Crystal record: ScNbIn (I4mm)

ScNbIn was built from HfNbIn (I4mm) by replacing Hf by Sc.

How was it computed?
r2SCAN: meta-GGA DFT (our DFT code), gave the structure
HSE06: hybrid DFT (our DFT code), relaxed for itself

Computing times, on virtual CPUs of a shared Intel Xeon server
Method | k-points | One run
r2SCAN (our DFT code) | 12×12×12 | 89 s on 1 CPU
r2SCAN (VASP) | 12×12×12 | not given
r2SCAN+SOC (our DFT code) | 12×12×12 | 2.8 min on 1 CPU
HSE03 (our DFT code) | 10×10×10 | 63 s on 6 CPUs
HSE06 (our DFT code) | 10×10×10 | 64 s on 6 CPUs
PBEsol+DMFT (w2dynamics) | 16×16×16 | not given
One run is the wall time to compute the 3-atom cell from scratch, at fixed geometry with those k-points, plus any analysis of its bands, orbitals and charges, which differs between methods. DMFT's k-points and times are for primitive cells, which can have fewer atoms, and one run covers its bands and all the iterations of its loop.

A machine-learned potential finds that this structure, once disturbed, distorts and gains at least 58 meV per atom. The plasma energy is the unscreened one, from the bands' slopes on the Fermi surface, which was sampled on a fine grid of its own, and not on the k-mesh. It is not the plasmon's energy, which is shifted by transitions between bands. Among metals that have been measured, Drude fits to optical data mostly come within 10% of such values for simple and noble metals. They are up to about 40% lower for transition metals and their compounds, and lower still for strongly correlated ones. The mean over directions is a root mean square, and can be far from the value in any one direction: here the values in the basal plane and along c differ by a factor of up to 3.9. The product ρλ of resistivity and mean free path follows from the Fermi surface alone, which was sampled on a fine grid of its own, and not on the k-mesh. It assumes one mean free path λ for all electrons, and gives neither ρ nor λ by itself. The smaller it is, the less resistivity a thin film's or wire's surfaces add. As a guide to real films it is rough: among metals that have been measured, fits to resistivity against thickness match it for some, and are larger for most, at times tenfold. The mean over directions is a harmonic one, and can be far from the value in any one direction: here the values in the basal plane and along c differ by a factor of up to 7.5. HSE06 tends to make a metal's bands too wide and its moments too large, so a GGA is often nearer to measurement.

Where are the atoms?
The crystal is tetragonal (I4mm). Its primitive cell in JSON:
{"lattice_angstrom": [[0.0, -3.4252, 0.0], [-3.4252, 0.0, 0.0], [1.7126, -1.7126, -5.3258]], "species": ["Nb", "In", "Sc"], "fractional": [[0.3385, 0.6615, 0.323], [0.6779, 0.3221, 0.6443], [0.003, 0.997, 0.994]]}

What is known of its stability?
At 0 K, PBEsol in our DFT code finds it unstable against strain.

What does the calculation predict?
Method | Formation energy (eV/atom) | Volume per atom (Å³) | Drude plasma energy (mean over directions), in eV | Resistivity times mean free path, ρλ (mean over directions), in 10⁻¹⁶ Ω m²
r2SCAN | −0.095 | 20.83 | 3.12 | 18.1
HSE06 | −0.086 | 20.75 | n/a | n/a

It has no band gap in r2SCAN, and the states at the Fermi level are mainly Nb d and Sc d. It has none in HSE03 or HSE06 either. mBEEF in the program VASP has no result, as its relaxation didn't settle in 14 steps. Dynamical mean-field theory (PBEsol+DMFT in w2dynamics; U = 3 eV and J = 0.48 eV on Nb d) describes the paramagnet at 600 K. Such results depend on U and J. The paramagnet is a Fermi liquid. It has a mass enhancement of 1.2 and no large unscreened d moment.